Crystal record: NiVO3F (P21/m)

The starting structure is that of V2O3F (Cmcm), with the V on one of its sites replaced by Ni.

VASP relaxed the atoms and the lattice in PBE+U, with PBE PAW potentials (O, F, V_pv, Ni_pv), a 520 eV cutoff, Gaussian smearing of 0.05 eV, U = 3.25 eV on V d, U = 6.2 eV on Ni d and 5×4×3 k-points along the computed cell's own vectors. r2SCAN was run once at that geometry, with no U, from the same starting spins. The spins are collinear and spin–orbit coupling is left out, so no moment has an orbital part. An atom's moment is the part within a sphere round it, so the atoms' moments needn't add up to the cell's. In a test, such moments on V to Ni lay typically 0.2 to 0.4 μB from measured ordered moments. In a test, a search of spin orders like the one below ended with antiparallel spins for three in four known antiferromagnets, and with parallel ones for seven in eight ferromagnets.

Computing times, on virtual CPUs of a shared server
Method | k-points | Work | Runs | Total CPU time
PBE+U (VASP) | 5×4×3 | 1 cell of 24 atoms, relaxed | 25 | 27 h
r2SCAN (VASP) | 5×4×3 | 1 cell of 24 atoms, fixed geometry | 1 | 2.8 h
A total includes any relaxation, mostly from another method's geometry, and further runs for band edges, spin states, other properties or references, whose cells and meshes can differ.

The PBE+U formation energy is against the pure elements, each relaxed by the same method but with no U on V or Ni. It includes the fitted corrections of Wang et al. (2021) that the Materials Project uses: −0.687 eV for each O, −0.462 eV for each F, −1.700 eV for each V and −2.541 eV for each Ni. In a test on known compounds, such values lay typically 0.05 eV per atom from measured enthalpies, and over 0.18 in one case of ten. It doesn't show whether the crystal is stable against other compounds.

The crystal is monoclinic (P21/m). Its 24-atom cell in JSON:
{"lattice_angstrom": [[-3.3086, 3.3673, 0.0], [0.0, 0.0, -5.801], [-6.6144, -6.732, 0.0]], "species": ["O", "O", "O", "O", "O", "O", "O", "O", "O", "O", "O", "O", "F", "F", "F", "F", "V", "V", "V", "V", "Ni", "Ni", "Ni", "Ni"], "fractional": [[0.7939, 0.25, 0.6028], [0.6807, 0.9964, 0.8455], [0.6807, 0.5036, 0.8455], [0.3193, 0.0036, 0.6545], [0.3193, 0.4964, 0.6545], [0.2061, 0.75, 0.8972], [0.7939, 0.25, 0.1028], [0.6807, 0.9964, 0.3455], [0.6807, 0.5036, 0.3455], [0.3193, 0.0036, 0.1545], [0.3193, 0.4964, 0.1545], [0.2061, 0.75, 0.3972], [0.7966, 0.75, 0.6066], [0.2034, 0.25, 0.8934], [0.7966, 0.75, 0.1066], [0.2034, 0.25, 0.3934], [0.488, 0.75, 0.7836], [0.512, 0.25, 0.7164], [0.488, 0.75, 0.2836], [0.512, 0.25, 0.2164], [0.0, 0.0, 0.0], [0.0, 0.5, 0.0], [0.0, 0.0, 0.5], [0.0, 0.5, 0.5]]}

Spin moments in μB, in the same order of atoms:
PBE+U: −0.02 0.01 0.01 −0.01 −0.01 0.02 0.02 −0.01 −0.01 0.01 0.01 −0.02 −0.05 0.05 0.05 −0.05 0.09 −0.09 −0.09 0.09 1.79 1.79 −1.79 −1.79
r2SCAN: −0.04 0.02 0.02 −0.02 −0.02 0.04 0.04 −0.02 −0.02 0.02 0.02 −0.04 −0.08 0.08 0.08 −0.08 0.11 −0.11 −0.11 0.11 1.66 1.66 −1.66 −1.66

Net spin moment of the 24-atom cell: PBE+U gives 0.00 μB, r2SCAN gives 0.00 μB
Formation energy: PBE+U gives −2.136 eV/atom
Volume: PBE+U gives 10.77 Å³ per atom

In PBE+U the state given has antiparallel spins that cancel, and a gap at the computed k-points. Its spins started with sizes of 1 μB on Ni. The cell was doubled to hold this order. The crystal was first relaxed from a start with parallel spins, and two other patterns of signs were then tried at that geometry. The lower lay 4 meV per atom of Ni below the first state, so it was relaxed in its turn and is the one given. The first had parallel spins, with a net moment of 8.00 μB for this cell. So small a difference leaves the true order open. The relaxation kept the symmetry of the atoms and their starting spins. Any distortions of under 0.02 Å were then averaged out. The crystal started in the space group Cmcm and ended in P21/m. That change may belong to this one state at 0 K, and need not be seen in a sample.